Relaxed structures: Cu2InGaSe2Te2

In Cu2InGaSe2Te2, every Cu atom was replaced by Li or Au. Each began in the structure of Cu2InGaSe2Te2, and the atoms and the lattice relaxed within its symmetry.

Li2InGaSe2Te2 (C2), relaxed in r2SCAN:
{"group": "C2", "cell": {"a": 8.752, "b": 11.736, "c": 6.087, "beta": 134.07}, "sites": [["Ga", "2b", 0, 0.2646, 0.5], ["In", "2a", 0, 0.5062, 0], ["Li", "2a", 0, 0.9873, 0], ["Li", "2b", 0, 0.78, 0.5], ["Se", "4c", 0.2293, 0.3792, 0.9643], ["Te", "4c", 0.2353, 0.1397, 0.4758]]}

Li2InGaSe2Te2 (C2), relaxed in r2SCAN+rVV10:
{"group": "C2", "cell": {"a": 8.689, "b": 11.667, "c": 6.04, "beta": 133.97}, "sites": [["Ga", "2b", 0, 0.2641, 0.5], ["In", "2a", 0, 0.5066, 0], ["Li", "2a", 0, 0.9866, 0], ["Li", "2b", 0, 0.7812, 0.5], ["Se", "4c", 0.2309, 0.379, 0.9658], ["Te", "4c", 0.2354, 0.1397, 0.4727]]}

Au2InGaSe2Te2 (C2), unstable to distortion according to a learned potential, relaxed in r2SCAN:
{"group": "C2", "cell": {"a": 8.803, "b": 11.969, "c": 6.192, "beta": 134.61}, "sites": [["Au", "2a", 0, 0.9913, 0], ["Au", "2b", 0, 0.7408, 0.5], ["Ga", "2b", 0, 0.2817, 0.5], ["In", "2a", 0, 0.5108, 0], ["Se", "4c", 0.2364, 0.3828, 0.9796], ["Te", "4c", 0.2217, 0.1428, 0.4762]]}

Au2InGaSe2Te2 (C2), unstable to distortion according to a learned potential, relaxed in r2SCAN+rVV10:
{"group": "C2", "cell": {"a": 8.709, "b": 11.938, "c": 6.145, "beta": 134.61}, "sites": [["Au", "2a", 0, 0.0075, 0], ["Au", "2b", 0, 0.2499, 0.5], ["Ga", "2b", 0, 0.7228, 0.5], ["In", "2a", 0, 0.4917, 0], ["Se", "4c", 0.2382, 0.6185, 0.4955], ["Te", "4c", 0.2256, 0.8577, 0.974]]}
